Relaxed structures: SnGe7SeTe7

In SnGe7SeTe7, one Ge atom in 14 (site 4 of 7) was replaced by In, Sb or Bi. All runs used one cell of 32 atoms, in which the atoms and the lattice relaxed.

SnGe7SeTe7 (P1), relaxed in r2SCAN (our DFT code):
32
Lattice="-7.5208 2.0976 -0.1202 -0.0032 8.3793 -0.0022 2.4872 4.1924 -14.3059" pbc="T T T"
Te 0.561 6.287 -13.45
Te 0.56 10.477 -13.451
Ge -1.844 8.385 -12.513
Ge -1.846 12.574 -12.514
Se -3.248 6.288 -11.625
Se -3.249 10.478 -11.626
Ge 1.715 6.287 -10.88
Ge 1.713 10.477 -10.881
Te 0.101 4.193 -9.957
Te 0.1 8.383 -9.958
Ge -2.322 6.286 -9.216
Ge -2.324 10.476 -9.217
Te -3.92 4.192 -8.188
Te -3.921 8.382 -8.189
Sn 1.165 4.19 -7.138
Sn 1.164 8.38 -7.139
Te -0.7 6.285 -6.16
Te -0.701 10.474 -6.162
Ge -3.037 4.194 -5.471
Ge -3.039 8.383 -5.472
Te -4.674 6.288 -4.483
Te -4.676 10.478 -4.484
Ge 0.366 2.093 -3.567
Ge 0.365 6.283 -3.568
Te -1.276 4.189 -2.642
Te -1.278 8.379 -2.643
Ge -3.734 2.099 -1.803
Ge -3.735 6.289 -1.804
Te -5.353 4.193 -0.875
Te -5.355 8.383 -0.876
Ge -0.285 4.191 -0.057
Ge -0.287 8.381 -0.058

SnGe7SeTe7 (P1), relaxed in HSE06 (our DFT code):
32
Lattice="-7.4377 2.0976 -0.1147 -0.0044 8.3753 -0.0026 2.4684 4.1908 -14.2852" pbc="T T T"
Te 0.553 6.282 -13.415
Te 0.551 10.47 -13.416
Ge -1.809 8.385 -12.503
Ge -1.811 12.572 -12.505
Se -3.224 6.285 -11.597
Se -3.226 10.473 -11.598
Ge 1.729 6.286 -10.867
Ge 1.727 10.474 -10.869
Te 0.101 4.19 -9.941
Te 0.099 8.378 -9.942
Ge -2.276 6.288 -9.208
Ge -2.278 10.475 -9.209
Te -3.874 4.192 -8.163
Te -3.877 8.379 -8.164
Sn 1.154 4.19 -7.135
Sn 1.152 8.378 -7.137
Te -0.718 6.283 -6.145
Te -0.72 10.47 -6.146
Ge -2.988 4.191 -5.463
Ge -2.99 8.378 -5.465
Te -4.638 6.283 -4.46
Te -4.641 10.47 -4.461
Ge 0.38 2.096 -3.57
Ge 0.378 6.283 -3.571
Te -1.276 4.187 -2.629
Te -1.279 8.374 -2.631
Ge -3.675 2.098 -1.81
Ge -3.677 6.285 -1.811
Te -5.307 4.189 -0.869
Te -5.309 8.377 -0.87
Ge -0.265 4.188 -0.064
Ge -0.268 8.376 -0.065

SnGe7SeTe7 (P1), relaxed in LDA (CP2K):
32
Lattice="-7.119 2.0738 -0.0514 -0.0021 8.2879 0.001 2.482 4.1415 -14.1492" pbc="T T T"
Te 0.623 6.217 -13.25
Te 0.621 10.361 -13.25
Ge -1.648 8.284 -12.358
Ge -1.649 12.428 -12.357
Se -3.097 6.217 -11.495
Se -3.098 10.361 -11.495
Ge 1.838 6.211 -10.718
Ge 1.837 10.355 -10.718
Te 0.167 4.144 -9.844
Te 0.166 8.288 -9.843
Ge -2.083 6.213 -9.094
Ge -2.084 10.356 -9.094
Te -3.666 4.145 -8.05
Te -3.667 8.289 -8.049
Sn 1.183 4.14 -7.08
Sn 1.182 8.284 -7.08
Te -0.673 6.216 -6.117
Te -0.674 10.359 -6.117
Ge -2.777 4.143 -5.33
Ge -2.779 8.287 -5.33
Te -4.44 6.22 -4.363
Te -4.441 10.364 -4.362
Ge 0.436 2.068 -3.528
Ge 0.435 6.212 -3.527
Te -1.223 4.146 -2.594
Te -1.224 8.29 -2.594
Ge -3.442 2.072 -1.744
Ge -3.443 6.216 -1.743
Te -5.106 4.148 -0.855
Te -5.107 8.292 -0.854
Ge -0.2 4.144 -0.002
Ge -0.201 8.288 -0.002

In substituting for Ge (site 4 of 7) in SnGe7SeTe7 (P1), 1 in 14, relaxed in PBEsol (our DFT code):
32
Lattice="-7.0855 2.0992 -0.0175 -0.0202 8.3259 0.0074 2.5244 4.1442 -14.3256" pbc="T T T"
Ge 2.354 12.482 -14.308
Te 0.661 6.224 -13.399
Te 0.656 10.383 -13.394
Ge -1.581 8.315 -12.532
Ge -1.578 12.504 -12.53
Se -3.103 6.215 -11.784
Se -3.061 10.391 -11.618
Ge -5.177 8.35 -10.869
Ge -5.139 12.507 -10.89
Te 0.226 4.12 -9.991
Te 0.208 8.331 -9.984
In -1.941 6.25 -9.187
Ge -2.049 10.411 -9.186
Te -3.693 4.102 -8.08
Te -3.699 8.383 -8.055
Sn 1.22 4.165 -7.163
Sn 1.201 8.327 -7.15
Te -0.714 6.225 -6.129
Te -0.727 10.404 -6.15
Ge -2.732 4.158 -5.35
Ge -2.747 8.346 -5.328
Te -4.458 6.235 -4.361
Te -4.476 10.409 -4.355
Ge 0.455 2.083 -3.561
Ge 0.46 6.249 -3.55
Te -1.247 4.157 -2.613
Te -1.261 8.319 -2.61
Ge -3.397 2.093 -1.75
Ge -3.396 6.264 -1.74
Te -5.106 4.17 -0.853
Te -5.11 8.328 -0.852
Ge -0.188 4.171 -0.01

In substituting for Ge (site 4 of 7) in SnGe7SeTe7 (P1), 1 in 14, relaxed in r2SCAN (our DFT code):
32
Lattice="-7.5507 2.0895 -0.1225 -0.0009 8.3563 -0.0121 2.4997 4.1988 -14.336" pbc="T T T"
Te 0.586 6.291 -13.465
Te 0.615 10.462 -13.46
Ge -1.895 8.351 -12.588
Ge -1.887 12.579 -12.598
Se -3.314 6.278 -11.815
Se -3.307 10.478 -11.67
Ge 1.761 6.285 -10.908
Ge 1.779 10.464 -10.923
Te 0.132 4.197 -9.98
Te 0.15 8.376 -9.991
In -2.179 6.282 -9.22
Ge -2.403 10.462 -9.233
Te -3.994 4.145 -8.139
Te -4.006 8.413 -8.145
Sn 1.159 4.18 -7.151
Sn 1.211 8.364 -7.169
Te -0.715 6.277 -6.171
Te -0.734 10.445 -6.178
Ge -3.031 4.165 -5.467
Ge -3.056 8.384 -5.463
Te -4.701 6.269 -4.475
Te -4.707 10.461 -4.479
Ge 0.347 2.091 -3.59
Ge 0.361 6.267 -3.581
Te -1.282 4.185 -2.641
Te -1.284 8.355 -2.643
Ge -3.738 2.086 -1.812
Ge -3.731 6.271 -1.838
Te -5.365 4.184 -0.896
Te -5.374 8.354 -0.914
Ge -0.27 4.176 -0.055
Ge -0.258 8.36 -0.053

In substituting for Ge (site 4 of 7) in SnGe7SeTe7 (P1), 1 in 14, relaxed in HSE06 (our DFT code):
32
Lattice="-7.4694 2.0878 -0.1067 -0.0054 8.334 -0.0044 2.4959 4.173 -14.316" pbc="T T T"
Te 0.579 6.26 -13.429
Te 0.615 10.422 -13.418
Ge -1.838 8.303 -12.579
Ge -1.838 12.533 -12.574
Se -3.297 6.245 -11.803
Se -3.267 10.43 -11.638
Ge 1.79 6.262 -10.894
Ge 1.807 10.426 -10.89
Te 0.151 4.172 -9.966
Te 0.145 8.344 -9.973
In -2.158 6.261 -9.214
Ge -2.339 10.433 -9.22
Te -3.951 4.127 -8.114
Te -3.954 8.399 -8.117
Sn 1.194 8.334 -7.161
Sn 1.156 4.168 -7.143
Te -0.742 10.413 -6.16
Te -0.731 6.256 -6.142
Ge -2.987 4.159 -5.441
Ge -2.994 8.361 -5.44
Te -4.658 6.251 -4.442
Te -4.676 10.428 -4.447
Ge 0.373 2.081 -3.579
Ge 0.381 6.252 -3.568
Te -1.275 4.168 -2.623
Te -1.283 8.33 -2.618
Ge -3.672 2.082 -1.812
Ge -3.669 6.254 -1.822
Te -5.328 4.168 -0.896
Te -5.332 8.332 -0.899
Ge -0.252 4.169 -0.042
Ge -0.233 8.339 -0.034

In substituting for Ge (site 4 of 7) in SnGe7SeTe7 (P1), 1 in 14, relaxed in LDA (CP2K):
32
Lattice="-7.1202 2.0813 -0.0405 -0.0136 8.277 0.0035 2.4957 4.1285 -14.2087" pbc="T T T"
Ge 2.319 12.416 -14.183
Te 0.641 6.195 -13.294
Te 0.641 10.328 -13.288
Ge -1.654 8.278 -12.437
Ge -1.651 12.442 -12.439
Se -3.146 6.188 -11.694
Se -3.108 10.342 -11.54
Ge 1.87 6.215 -10.766
Ge -5.226 12.433 -10.823
Te 0.203 4.107 -9.896
Te 0.193 8.282 -9.895
In -1.977 6.214 -9.123
Ge -2.115 10.351 -9.118
Te -3.726 4.087 -8.026
Te -3.738 8.323 -8.012
Sn 1.187 4.136 -7.104
Sn 1.203 8.277 -7.105
Te -0.697 6.195 -6.103
Te -0.715 10.338 -6.12
Ge -2.756 4.134 -5.333
Ge -2.779 8.297 -5.311
Te -4.461 6.199 -4.356
Te -4.475 10.35 -4.352
Ge 0.431 2.071 -3.542
Ge 0.441 6.212 -3.537
Te -1.234 4.135 -2.595
Te -1.244 8.27 -2.593
Ge -3.429 2.079 -1.752
Ge -3.427 6.224 -1.751
Te -5.112 4.144 -0.86
Te -5.116 8.275 -0.862
Ge -0.198 4.146 0

Sb substituting for Ge (site 4 of 7) in SnGe7SeTe7 (P1), 1 in 14, relaxed in PBEsol (our DFT code):
32
Lattice="-7.0593 2.1234 -0.0146 -0.0448 8.3324 -0.0808 2.55 4.2909 -14.4665" pbc="T T T"
Ge 2.365 8.468 -14.484
Ge 2.454 4.313 -14.352
Te 0.684 6.372 -13.579
Te 0.678 10.551 -13.609
Ge -1.553 8.484 -12.701
Ge -1.574 12.659 -12.743
Se -3.127 6.411 -11.99
Se -3.044 10.542 -11.842
Ge -5.125 8.486 -10.992
Ge -5.131 12.638 -11.038
Te 0.192 8.456 -10.175
Te 0.243 4.241 -10.113
Ge -1.996 10.511 -9.367
Sb -1.992 6.337 -9.187
Te -3.662 8.503 -8.257
Te -3.639 4.177 -8.175
Sn 1.111 8.387 -7.258
Sn 1.237 4.213 -7.234
Te -0.726 10.486 -6.355
Te -0.692 6.266 -6.261
Ge -2.739 4.216 -5.341
Ge -2.708 8.398 -5.336
Te -4.457 10.464 -4.507
Te -4.419 6.307 -4.449
Ge 0.458 2.114 -3.591
Ge 0.439 6.28 -3.599
Te -1.257 8.366 -2.758
Te -1.232 4.19 -2.675
Ge -3.385 6.293 -1.771
Ge -3.37 2.127 -1.742
Te -5.114 8.361 -0.962
Te -5.092 4.209 -0.944

Sb substituting for Ge (site 4 of 7) in SnGe7SeTe7 (P1), 1 in 14, relaxed in r2SCAN (our DFT code):
32
Lattice="-7.454 2.1123 -0.0828 -0.0209 8.3795 -0.0369 2.546 4.2456 -14.5298" pbc="T T T"
Ge 2.377 12.625 -14.452
Te 0.672 6.327 -13.612
Te 0.683 10.537 -13.63
Ge -1.895 8.415 -12.8
Ge -1.904 12.715 -12.836
Se -3.469 6.371 -12.192
Se -3.253 10.533 -11.888
Ge 1.794 6.341 -11.018
Ge 1.793 10.512 -11.048
Te 0.195 4.213 -10.094
Te 0.146 8.439 -10.116
Ge -2.262 10.506 -9.47
Sb -2.246 6.324 -9.234
Te -3.842 8.482 -8.259
Te -3.846 4.153 -8.198
Sn 1.238 4.216 -7.26
Sn 1.136 8.406 -7.263
Te -0.695 6.283 -6.31
Te -0.666 10.518 -6.308
Ge -2.956 4.198 -5.416
Ge -2.894 8.399 -5.345
Te -4.584 6.305 -4.485
Te -4.609 10.486 -4.515
Ge 0.355 6.315 -3.655
Ge 0.372 2.096 -3.634
Te -1.276 8.39 -2.771
Te -1.247 4.199 -2.682
Ge -3.646 2.121 -1.805
Ge -3.641 6.308 -1.821
Te -5.324 8.389 -0.974
Te -5.293 4.223 -0.948
Ge -0.267 4.193 -0.04

Sb substituting for Ge (site 4 of 7) in SnGe7SeTe7 (P1), 1 in 14, relaxed in HSE06 (our DFT code):
32
Lattice="-7.3705 2.0857 -0.0447 0.0062 8.3621 0.0098 2.5856 4.1642 -14.5043" pbc="T T T"
Ge 2.466 12.508 -14.386
Te 0.734 6.244 -13.566
Te 0.745 10.442 -13.56
Ge -1.778 12.581 -12.76
Ge -1.778 8.302 -12.731
Se -3.361 6.262 -12.133
Se -3.155 10.43 -11.801
Ge 1.847 6.262 -10.989
Ge 1.867 10.428 -10.991
Te 0.215 4.148 -10.081
Te 0.198 8.37 -10.074
Ge -2.153 10.431 -9.388
Sb -2.189 6.265 -9.187
Te -3.743 8.411 -8.153
Te -3.774 4.104 -8.143
Sn 1.242 4.178 -7.25
Sn 1.159 8.361 -7.222
Te -0.681 6.258 -6.264
Te -0.634 10.469 -6.237
Ge -2.884 4.158 -5.376
Ge -2.802 8.343 -5.294
Te -4.517 6.261 -4.43
Te -4.526 10.442 -4.439
Ge 0.416 2.071 -3.622
Ge 0.399 6.282 -3.614
Te -1.211 8.354 -2.7
Te -1.213 4.171 -2.64
Ge -3.586 2.098 -1.797
Ge -3.564 6.266 -1.784
Te -5.227 4.194 -0.908
Te -5.256 8.358 -0.919
Ge -0.229 4.18 -0.006

Sb substituting for Ge (site 4 of 7) in SnGe7SeTe7 (P1), 1 in 14, relaxed in LDA (CP2K):
32
Lattice="-7.0774 2.1071 -0.024 -0.0381 8.291 -0.0685 2.535 4.251 -14.3793" pbc="T T T"
Ge 2.337 8.405 -14.388
Ge 2.421 4.269 -14.268
Te 0.686 6.322 -13.488
Te 0.682 10.479 -13.515
Ge -1.626 12.579 -12.658
Ge -1.61 8.414 -12.623
Se -3.16 6.359 -11.932
Se -3.065 10.472 -11.767
Ge -5.174 12.552 -10.97
Ge -5.17 8.421 -10.925
Te 0.196 8.398 -10.09
Te 0.245 4.203 -10.034
Ge -2.04 10.443 -9.311
Sb -2.023 6.289 -9.135
Te -3.676 8.446 -8.194
Te -3.659 4.141 -8.122
Sn 1.221 4.185 -7.192
Sn 1.105 8.339 -7.212
Te -0.694 10.426 -6.313
Te -0.667 6.231 -6.232
Ge -2.758 4.187 -5.317
Ge -2.725 8.346 -5.305
Te -4.443 10.406 -4.48
Te -4.409 6.268 -4.43
Ge 0.44 2.097 -3.578
Ge 0.427 6.246 -3.581
Te -1.215 4.166 -2.658
Te -1.241 8.322 -2.741
Ge -3.406 6.255 -1.763
Ge -3.392 2.11 -1.739
Te -5.105 8.316 -0.95
Te -5.084 4.183 -0.934

Bi substituting for Ge (site 4 of 7) in SnGe7SeTe7 (P1), 1 in 14, relaxed in PBEsol (our DFT code):
32
Lattice="-7.0532 2.135 -0.0039 -0.054 8.3459 -0.0947 2.57 4.3186 -14.5184" pbc="T T T"
Ge 2.454 4.348 -14.456
Ge 2.39 8.506 -14.544
Te 0.695 10.583 -13.674
Te 0.704 6.399 -13.627
Ge -1.512 8.544 -12.758
Ge -1.538 12.702 -12.798
Se -3.08 6.434 -12.045
Se -3.022 10.579 -11.875
Ge -5.057 12.689 -11.109
Ge -5.093 8.54 -11.034
Te 0.294 4.244 -10.161
Te 0.236 8.508 -10.232
Ge -1.998 10.55 -9.376
Bi -1.955 6.365 -9.245
Te -3.689 8.563 -8.263
Te -3.661 4.166 -8.168
Sn 1.238 4.227 -7.257
Sn 1.088 8.41 -7.281
Te -0.747 10.514 -6.376
Te -0.7 6.271 -6.255
Ge -2.739 4.231 -5.352
Ge -2.726 8.428 -5.376
Te -4.428 6.322 -4.46
Te -4.474 10.483 -4.52
Ge 0.459 2.13 -3.605
Ge 0.442 6.297 -3.596
Te -1.27 8.381 -2.779
Te -1.239 4.194 -2.678
Ge -3.385 6.315 -1.787
Ge -3.37 2.146 -1.748
Te -5.116 8.378 -0.961
Te -5.091 4.221 -0.94

Bi substituting for Ge (site 4 of 7) in SnGe7SeTe7 (P1), 1 in 14, relaxed in r2SCAN (our DFT code):
32
Lattice="-7.4786 2.1213 -0.0973 -0.0269 8.3968 -0.0458 2.5258 4.2679 -14.5326" pbc="T T T"
Ge 2.326 12.673 -14.501
Te 0.649 6.354 -13.615
Te 0.656 10.574 -13.645
Ge -1.938 12.751 -12.859
Ge -1.927 8.467 -12.825
Se -3.493 6.403 -12.216
Se -3.294 10.573 -11.898
Ge 1.8 10.545 -11.085
Ge 1.812 6.37 -11.024
Te 0.222 4.233 -10.092
Te 0.164 8.47 -10.123
Ge -2.321 10.536 -9.457
Bi -2.233 6.337 -9.316
Te -3.903 8.533 -8.266
Te -3.895 4.143 -8.186
Sn 1.123 8.427 -7.254
Sn 1.232 4.227 -7.248
Te -0.71 6.294 -6.308
Te -0.696 10.546 -6.315
Ge -2.983 4.206 -5.425
Ge -2.931 8.428 -5.366
Te -4.615 6.324 -4.496
Te -4.645 10.512 -4.525
Ge 0.337 6.333 -3.65
Ge 0.346 2.107 -3.64
Te -1.31 8.413 -2.787
Te -1.265 4.212 -2.682
Ge -3.667 2.13 -1.808
Ge -3.67 6.325 -1.84
Te -5.32 4.236 -0.958
Te -5.348 8.41 -0.986
Ge -0.276 4.199 -0.048

Bi substituting for Ge (site 4 of 7) in SnGe7SeTe7 (P1), 1 in 14, relaxed in LDA (CP2K):
32
Lattice="-7.086 2.1143 -0.0256 -0.042 8.3063 -0.076 2.5353 4.2704 -14.405" pbc="T T T"
Ge 2.339 8.432 -14.42
Ge 2.405 4.293 -14.327
Te 0.687 6.345 -13.512
Te 0.684 10.509 -13.55
Ge -1.608 8.452 -12.66
Ge -1.625 12.613 -12.692
Se -3.16 6.383 -11.989
Se -3.066 10.505 -11.788
Ge -5.169 8.457 -10.952
Ge -5.145 12.585 -11.02
Te 0.278 4.205 -10.058
Te 0.217 8.44 -10.119
Ge -2.059 10.472 -9.314
Bi -2.015 6.305 -9.183
Te -3.712 8.498 -8.194
Te -3.692 4.128 -8.107
Sn 1.216 4.196 -7.2
Sn 1.08 8.359 -7.219
Te -0.712 10.455 -6.32
Te -0.675 6.239 -6.221
Ge -2.77 4.195 -5.325
Ge -2.745 8.37 -5.332
Te -4.46 10.428 -4.49
Te -4.422 6.284 -4.441
Ge 0.434 2.106 -3.586
Ge 0.425 6.26 -3.573
Te -1.252 8.339 -2.753
Te -1.22 4.174 -2.658
Ge -3.413 6.271 -1.779
Ge -3.4 2.12 -1.745
Te -5.11 8.332 -0.954
Te -5.09 4.197 -0.936
